Relaxed structures from a DFT study of Li on Zn's site in ZnO (P63mc)

They can include metastable forms, forms that only their symmetry keeps from distorting, and reference structures, such as a clean host or a free molecule. Many lattices were held, and may come from another functional.

A supercell with the defect (1 Li, 36 O and 35 Zn atoms, charge -1), relaxed in r2SCAN:
72
Lattice="9.7223 0 0 4.8612 8.4198 0 0 0 10.4402" pbc="T T T"
Zn 4.865 4.681 0.004
O 3.245 1.871 1.983
O 6.472 1.871 1.983
O 9.719 1.869 1.972
O 4.859 4.676 1.99
O 8.095 4.681 1.983
O 11.344 4.681 1.983
O 6.481 7.476 1.983
O 9.72 7.483 1.98
O 12.958 7.476 1.983
Zn 1.588 0.95 2.562
Zn 4.857 0.934 2.604
Zn 8.127 0.95 2.562
Zn 3.233 3.737 2.605
Zn 6.483 3.737 2.605
Zn 9.719 3.706 2.562
Zn 8.098 6.546 2.604
Zn 11.34 6.546 2.604
Zn 4.858 6.552 2.605
O 1.629 0.934 4.569
O 4.864 0.935 4.592
O 8.099 0.934 4.569
O 3.244 3.745 4.592
O 6.484 3.744 4.592
O 9.725 3.751 4.569
O 4.864 6.55 4.592
O 8.106 6.552 4.592
O 11.344 6.552 4.592
Zn 3.237 1.868 5.217
Zn 6.493 1.868 5.217
Zn 9.726 1.874 5.186
Zn 4.865 4.68 5.223
Zn 8.114 4.677 5.217
Zn 11.338 4.677 5.218
Zn 6.486 7.496 5.218
Zn 9.726 7.487 5.229
Zn 12.966 7.496 5.218
O 3.237 1.868 7.195
O 6.48 1.868 7.195
O 9.72 1.869 7.16
O 4.859 4.676 7.203
O 8.101 4.675 7.195
O 11.338 4.675 7.195
O 6.479 7.484 7.196
O 9.719 7.482 7.21
O 12.96 7.484 7.195
Zn 4.858 0.939 7.845
Zn 3.232 3.736 7.836
Zn 6.483 3.736 7.836
Zn 8.093 6.543 7.846
Zn 11.345 6.543 7.845
Zn 4.858 6.552 7.836
Zn 1.598 0.944 7.869
Zn 8.118 0.944 7.868
Zn 9.719 3.717 7.869
O 1.624 0.938 9.807
O 4.864 0.946 9.821
O 8.103 0.938 9.807
O 3.249 3.748 9.813
O 6.479 3.747 9.813
O 9.725 3.746 9.807
O 4.864 6.545 9.813
O 8.097 6.547 9.821
O 11.352 6.547 9.821
Zn 3.206 1.863 10.431
Zn 6.523 1.863 10.431
Li 9.725 1.874 10.434
Zn 8.134 4.652 10.431
Zn 11.318 4.652 10.431
Zn 6.475 7.526 10.43
Zn 9.726 7.487 10.43
Zn 12.976 7.526 10.43

A supercell with the defect (1 Li, 96 O and 95 Zn atoms, charge -1), relaxed in r2SCAN:
192
Lattice="12.9631 0 0 6.4815 11.2264 0 0 0 15.6603" pbc="T T T"
Zn 6.482 1.872 0.003
Zn 4.858 4.676 0.004
Zn 8.107 4.676 0.004
Zn 6.482 7.49 0.005
Zn 9.723 7.484 0.003
Zn 16.205 7.484 0.003
O 3.249 1.872 1.983
O 6.481 1.871 1.988
O 9.713 1.871 1.983
O 12.963 1.871 1.976
O 4.864 4.679 1.988
O 8.099 4.679 1.988
O 11.337 4.684 1.983
O 14.588 4.685 1.983
O 6.481 7.481 1.989
O 9.721 7.484 1.988
O 12.962 7.487 1.983
O 16.204 7.484 1.988
O 8.105 10.282 1.983
O 11.344 10.289 1.983
O 14.581 10.289 1.983
O 17.82 10.282 1.983
Zn 4.856 0.935 2.605
Zn 8.105 0.935 2.605
Zn 1.591 0.952 2.559
Zn 11.371 0.951 2.559
Zn 3.235 3.739 2.6
Zn 6.481 3.74 2.611
Zn 9.727 3.738 2.6
Zn 12.963 3.708 2.558
Zn 4.859 6.549 2.611
Zn 8.102 6.549 2.611
Zn 11.344 6.545 2.604
Zn 14.581 6.545 2.605
Zn 6.481 9.361 2.6
Zn 9.719 9.358 2.605
Zn 12.962 9.355 2.607
Zn 16.205 9.358 2.605
O 1.627 0.932 4.573
O 4.865 0.934 4.592
O 8.099 0.934 4.592
O 11.337 0.932 4.573
O 3.245 3.745 4.589
O 6.482 3.743 4.597
O 9.72 3.744 4.589
O 12.964 3.75 4.572
O 4.862 6.549 4.597
O 8.102 6.549 4.597
O 11.343 6.553 4.592
O 14.584 6.554 4.592
O 6.482 9.352 4.589
O 9.726 9.353 4.592
O 12.963 9.356 4.593
O 16.201 9.353 4.592
Zn 3.237 1.869 5.201
Zn 6.482 1.871 5.219
Zn 9.728 1.869 5.201
Zn 12.964 1.872 5.171
Zn 4.861 4.677 5.219
Zn 8.104 4.677 5.219
Zn 11.349 4.676 5.201
Zn 14.58 4.676 5.201
Zn 6.482 7.486 5.22
Zn 9.724 7.485 5.219
Zn 12.964 7.485 5.219
Zn 16.204 7.485 5.219
Zn 8.103 10.297 5.201
Zn 11.343 10.291 5.219
Zn 14.584 10.291 5.218
Zn 17.825 10.297 5.202
O 3.243 1.872 7.189
O 6.481 1.871 7.203
O 9.719 1.872 7.189
O 12.963 1.871 7.168
O 4.862 4.678 7.203
O 8.1 4.678 7.203
O 11.34 4.68 7.189
O 14.585 4.68 7.189
O 6.481 7.483 7.204
O 9.722 7.484 7.203
O 12.963 7.485 7.203
O 16.203 7.484 7.203
O 8.102 10.288 7.189
O 11.343 10.29 7.203
O 14.582 10.29 7.203
O 17.823 10.288 7.189
Zn 1.616 0.937 7.806
Zn 4.858 0.936 7.829
Zn 8.104 0.936 7.829
Zn 11.345 0.937 7.806
Zn 3.237 3.74 7.823
Zn 6.481 3.741 7.833
Zn 9.725 3.74 7.823
Zn 12.963 3.738 7.806
Zn 4.86 6.549 7.833
Zn 8.102 6.548 7.833
Zn 11.342 6.545 7.829
Zn 14.582 6.545 7.83
Zn 6.481 9.358 7.824
Zn 9.719 9.356 7.83
Zn 12.962 9.355 7.836
Zn 16.205 9.356 7.83
O 1.622 0.936 9.785
O 4.861 0.936 9.81
O 8.103 0.936 9.81
O 11.342 0.936 9.785
O 3.241 3.742 9.804
O 6.482 3.742 9.815
O 9.724 3.742 9.804
O 12.964 3.744 9.785
O 4.861 6.55 9.815
O 8.103 6.55 9.814
O 11.343 6.549 9.81
O 14.584 6.549 9.81
O 6.482 9.357 9.804
O 9.723 9.356 9.81
O 12.964 9.356 9.817
O 16.205 9.356 9.81
Zn 3.234 1.87 10.442
Zn 6.482 1.87 10.448
Zn 9.731 1.87 10.441
Zn 12.964 1.872 10.423
Zn 4.858 4.676 10.445
Zn 8.107 4.676 10.445
Zn 11.35 4.673 10.442
Zn 14.579 4.673 10.441
Zn 6.482 7.49 10.445
Zn 9.725 7.486 10.448
Zn 12.964 7.482 10.448
Zn 16.203 7.486 10.448
Zn 8.101 10.3 10.442
Zn 11.341 10.293 10.449
Zn 14.586 10.293 10.449
Zn 17.827 10.3 10.441
O 3.235 1.87 12.413
O 6.481 1.868 12.426
O 9.726 1.87 12.413
O 12.962 1.87 12.384
O 4.86 4.677 12.423
O 8.103 4.677 12.423
O 11.345 4.673 12.413
O 14.58 4.673 12.413
O 6.481 7.485 12.423
O 9.724 7.485 12.426
O 12.962 7.482 12.427
O 16.201 7.485 12.426
O 8.099 10.295 12.413
O 11.341 10.291 12.427
O 14.584 10.291 12.427
O 17.825 10.294 12.413
Zn 1.598 0.947 13.091
Zn 4.85 0.94 13.062
Zn 8.111 0.94 13.063
Zn 11.362 0.946 13.091
Zn 3.232 3.737 13.057
Zn 6.481 3.741 13.056
Zn 9.73 3.736 13.057
Zn 12.962 3.717 13.091
Zn 4.86 6.549 13.057
Zn 8.102 6.549 13.057
Zn 11.343 6.536 13.062
Zn 14.582 6.536 13.062
Zn 6.48 9.364 13.057
Zn 9.712 9.361 13.063
Zn 12.962 9.354 13.06
Zn 16.212 9.361 13.063
O 1.622 0.936 15.028
O 4.861 0.943 15.039
O 8.102 0.942 15.039
O 11.341 0.935 15.027
O 3.249 3.747 15.033
O 6.482 3.745 15.036
O 9.716 3.746 15.033
O 12.964 3.744 15.027
O 4.864 6.548 15.036
O 8.1 6.548 15.036
O 11.338 6.546 15.039
O 14.59 6.546 15.039
O 6.482 9.348 15.033
O 9.717 9.353 15.039
O 12.963 9.356 15.039
O 16.21 9.353 15.039
Zn 3.197 1.863 15.652
Zn 9.767 1.863 15.652
Li 12.962 1.871 15.655
Zn 11.373 4.644 15.652
Zn 14.555 4.644 15.652
Zn 12.964 7.475 15.657
Zn 8.088 10.335 15.652
Zn 11.335 10.296 15.657
Zn 14.592 10.296 15.657
Zn 17.839 10.334 15.652

A supercell with the defect (1 Li, 36 O and 35 Zn atoms, charge -1), relaxed in HSE06 with r2SCAN's correction to the forces for the k-mesh:
72
Lattice="9.7644 0 0 4.8822 8.4562 0 0 0 10.4873" pbc="T T T"
Zn 4.885 4.7 0.001
O 3.258 1.879 1.993
O 6.501 1.879 1.993
O 9.761 1.877 1.994
O 4.88 4.696 1.997
O 8.13 4.701 1.993
O 11.393 4.7 1.993
O 6.509 7.509 1.993
O 9.762 7.515 1.989
O 13.015 7.509 1.993
Zn 4.879 0.938 2.613
Zn 1.595 0.954 2.578
Zn 8.162 0.953 2.578
Zn 9.761 3.723 2.578
Zn 3.247 3.753 2.614
Zn 6.511 3.753 2.614
Zn 4.879 6.58 2.614
Zn 8.132 6.574 2.613
Zn 11.389 6.574 2.613
O 1.634 0.938 4.595
O 4.884 0.939 4.612
O 8.133 0.938 4.595
O 3.257 3.76 4.612
O 6.511 3.76 4.612
O 9.766 3.766 4.595
O 4.884 6.578 4.612
O 8.14 6.579 4.612
O 11.392 6.579 4.612
Zn 3.25 1.876 5.24
Zn 6.519 1.876 5.241
Zn 9.767 1.881 5.215
Zn 4.885 4.7 5.244
Zn 8.147 4.697 5.241
Zn 11.386 4.696 5.24
Zn 6.513 7.527 5.241
Zn 9.767 7.519 5.248
Zn 13.021 7.527 5.241
O 3.252 1.877 7.228
O 6.509 1.877 7.228
O 9.763 1.878 7.199
O 4.881 4.697 7.234
O 8.137 4.696 7.228
O 11.389 4.696 7.228
O 6.508 7.517 7.228
O 9.763 7.516 7.239
O 13.018 7.517 7.228
Zn 1.607 0.949 7.908
Zn 4.88 0.944 7.878
Zn 8.153 0.949 7.908
Zn 9.763 3.736 7.907
Zn 3.248 3.754 7.869
Zn 6.512 3.754 7.869
Zn 4.88 6.582 7.869
Zn 8.13 6.573 7.877
Zn 11.395 6.572 7.878
O 1.636 0.938 9.853
O 4.884 0.948 9.863
O 8.133 0.938 9.853
O 3.262 3.763 9.856
O 6.506 3.763 9.856
O 9.766 3.767 9.853
O 4.884 6.573 9.856
O 8.133 6.575 9.863
O 11.4 6.575 9.863
Zn 3.221 1.871 10.476
Zn 6.549 1.871 10.476
Li 9.767 1.882 10.485
Zn 8.168 4.674 10.476
Zn 11.367 4.674 10.476
Zn 9.767 7.519 10.475
Zn 6.503 7.556 10.476
Zn 13.031 7.556 10.476

A supercell with the defect (1 Li, 36 O and 35 Zn atoms, charge -1), relaxed in PBEsol with r2SCAN's correction to the forces for the k-mesh:
72
Lattice="9.708 0 0 4.854 8.4074 0 0 0 10.449" pbc="T T T"
Zn 4.859 4.675 0.004
O 3.238 1.866 1.982
O 6.463 1.866 1.982
O 9.704 1.865 1.974
O 4.85 4.668 1.987
O 8.083 4.673 1.982
O 11.326 4.672 1.982
O 6.471 7.466 1.982
O 9.704 7.471 1.978
O 12.938 7.465 1.982
Zn 1.583 0.948 2.571
Zn 4.849 0.931 2.607
Zn 8.114 0.947 2.571
Zn 3.227 3.73 2.607
Zn 6.472 3.73 2.607
Zn 9.703 3.699 2.571
Zn 4.85 6.541 2.607
Zn 8.085 6.535 2.607
Zn 11.322 6.535 2.607
O 1.626 0.934 4.574
O 4.857 0.935 4.592
O 8.088 0.933 4.574
O 3.24 3.739 4.592
O 6.475 3.739 4.592
O 9.711 3.745 4.574
O 4.857 6.541 4.592
O 8.094 6.542 4.592
O 11.328 6.542 4.592
Zn 3.233 1.867 5.224
Zn 6.483 1.866 5.224
Zn 9.712 1.871 5.198
Zn 4.858 4.674 5.228
Zn 8.102 4.67 5.224
Zn 11.322 4.67 5.224
Zn 6.477 7.485 5.224
Zn 9.712 7.476 5.233
Zn 12.947 7.484 5.224
O 3.231 1.865 7.2
O 6.471 1.865 7.2
O 9.705 1.866 7.171
O 4.851 4.669 7.206
O 8.09 4.668 7.2
O 11.321 4.668 7.2
O 6.469 7.474 7.2
O 9.705 7.471 7.212
O 12.941 7.474 7.2
Zn 3.227 3.731 7.844
Zn 6.474 3.731 7.844
Zn 4.85 6.543 7.844
Zn 1.597 0.942 7.882
Zn 4.85 0.937 7.851
Zn 8.103 0.941 7.881
Zn 9.705 3.713 7.882
Zn 8.081 6.533 7.851
Zn 11.328 6.533 7.851
O 1.62 0.938 9.817
O 4.857 0.945 9.826
O 8.094 0.938 9.817
O 3.244 3.742 9.819
O 6.471 3.742 9.82
O 9.712 3.738 9.817
O 4.857 6.537 9.82
O 8.086 6.538 9.826
O 11.336 6.538 9.826
Zn 3.203 1.86 10.44
Zn 6.514 1.86 10.44
Li 9.711 1.872 10.447
Zn 8.124 4.648 10.44
Zn 11.302 4.648 10.44
Zn 6.468 7.516 10.44
Zn 9.712 7.477 10.438
Zn 12.957 7.516 10.44
